Computed properties of TaMo3N4 (R-3m)

TaMo3N4 was built from TaNb3N4 (R-3m; itself made from NbN by substitution) by replacing Nb by Mo.

We optimised the atoms and lattice with plane-wave PBE in VASP, keeping the symmetry. For comparison we relaxed it with the machine-learned potential PET-OMat-S.

Computing times, on virtual CPUs of a shared server
Method | k-points | One run
PBE (VASP) | 12×12×12 | 87 s on 4 CPUs
r2SCAN+rVV10 (VASP) | 12×12×12 | 2.3 min on 12 CPUs
PET-OMat-S | n/a | under 1 s on 1 CPU
One run is the wall time to compute the 8-atom cell from scratch, at fixed geometry with those k-points, plus any analysis of its bands, orbitals and charges, which differs between methods.

A machine-learned potential finds that this structure, once disturbed, distorts and gains at least 186 meV per atom. The density of states is a broadened average over interpolated bands, and can be 20% or more from the value at the Fermi level itself.

The crystal is trigonal (R-3m). Its primitive cell in extended XYZ format, in Å:
8
Lattice="1.5376 2.6632 0 -1.5376 2.6632 0 0 -1.7755 10.1443" pbc="T T T"
N 0 3.551 6.297
N 0 0 3.848
N 0 1.775 1.285
N 0 1.775 8.859
Mo 0 3.551 2.597
Mo 0 0 0
Mo 0 0 7.547
Ta 0 1.775 5.072

At 0 K, PET-OMat-S finds it unstable, with imaginary vibration at the zone centre (down to 33i cm⁻¹).

Property | Method and value
Formation energy (eV/atom) | PBE gives −0.252, PET-OMat-S gives −0.318
Volume per atom (Å³) | PBE gives 10.38, PET-OMat-S gives 10.37
Bulk modulus (GPa) | PET-OMat-S gives 314
Density of states at E_F (states/eV per atom) | PBE gives 0.67

It has no band gap in PBE, and the states at the Fermi level are mainly Mo d. Local-orbital LDA in the program SIESTA disagrees on the formation energy, giving −0.908 eV/atom.